Tetragonal Co2RhAl from first principles

This crystal was built from Pt2CuAl (P4/mmm) by replacing Cu by Rh, then replacing Pt by Co.

How was it computed?
We optimised the atoms and lattice with plane-wave r2SCAN in our DFT code, keeping the symmetry. For comparison we relaxed it with the hybrid HSE06 (our DFT code) and PBEsol (our DFT code).

Computing times, on virtual CPUs of a shared AMD EPYC server
Method | k-points | One run
r2SCAN (our DFT code) | 10×10×10 | 53 s on 1 CPU
PBEsol (our DFT code) | 10×10×10 | 32 s on 1 CPU
r2SCAN+SOC (VASP) | 10×10×10 | not given
r2SCAN+rVV10 (our DFT code) | 10×10×10 | 81 s on 1 CPU
r2SCAN-L (VASP) | 10×10×10 | not given
HSE06 (our DFT code) | 8×8×8 | 56 s on 4 CPUs
HISS (our DFT code) | 8×8×8 | 62 s on 4 CPUs
RPA@PBEsol (VASP) | n/a | not given
PBEsol+DMFT (w2dynamics) | 16×16×16 | not given
One run is the wall time to compute the 4-atom cell from scratch, at fixed geometry with those k-points, plus any analysis of its bands, orbitals and charges, which differs between methods. The RPA's time for a cell covers about twenty starts of its program, on the primitive cell and several k-meshes, which count as one run. DMFT's k-points and times are for primitive cells, which can have fewer atoms, and one run covers its bands and all the iterations of its loop.

A machine-learned potential finds that this structure, once disturbed, distorts and gains at least 46 meV per atom. r2SCAN tends to overstate a metal's moments. The Fermi velocity is from interpolated bands, which at times puts it 10 to 20% too low. HSE06 tends to make a metal's bands too wide and its moments too large, so a GGA is often nearer to measurement. The density of states is a broadened average over interpolated bands, and can be 20% or more from the value at the Fermi level itself. Bulk Co2RhAl was computed with parallel spins. At its relaxed geometry under PBEsol, one antiparallel start ends within 15 meV per magnetic atom, so the true order is left open.

Where are the atoms?
The crystal is tetragonal (P4/mmm). Its primitive cell in fractional coordinates:
a, b, c = 3.588, 3.588, 3.877 Å; α, β, γ = 90°, 90°, 90°
Al 0.5 0.5 0
Rh 0 0 0
Co 0 0.5 0.5
Co 0.5 0 0.5

What does the calculation predict?
Property | Method and value
Formation energy (eV/atom) | r2SCAN gives −0.336, HSE06 gives −0.584, PBEsol gives −0.266
Spin moment per atom (μB) | r2SCAN gives 0.97, HSE06 gives 1.00, PBEsol gives 0.85
Volume per atom (Å³) | r2SCAN gives 12.48, HSE06 gives 12.74, PBEsol gives 12.06
Density of states at E_F (states/eV per atom) | r2SCAN gives 0.63, HSE06 gives 0.36, PBEsol gives 1.46
Highest phonon at Γ (cm⁻¹) | r2SCAN gives 325, HSE06 gives 296, PBEsol gives 352
Mean Fermi velocity (10⁵ m/s) | r2SCAN gives 3.5, PBEsol gives 1.9

It has no band gap in r2SCAN, and the states at the Fermi level are mainly Co d and Rh d. It has none in HSE06 or HISS either. Dynamical mean-field theory (PBEsol+DMFT in w2dynamics; U = 7.3 eV and J = 0.88 eV on Co d; U = 4.5 eV and J = 0.67 eV on Rh d) describes the paramagnet at 600 K. Such results depend on U and J. The paramagnet is a metal whose quasiparticles are damped, so its mass enhancement is rough. It has a mass enhancement of 2.6 and unscreened d moments of up to 1.0 μB.

What is known of its stability?
At 0 K, r2SCAN finds no imaginary vibration at the zone centre, though PBEsol finds it unstable against strain. The RPA's numerical error is about 5 meV per atom in a crystal with a clear gap and 15 in one without (40 in a magnetic metal), or at times three times that, so it doesn't resolve smaller differences. Its formation energies count from magnetic elements whose own energies can be 0.1 to 0.2 eV per atom off. In RPA@PBEsol (VASP), at the r2SCAN geometry and so with some strain energy, this crystal's formation energy from the elements is −0.310 eV/atom.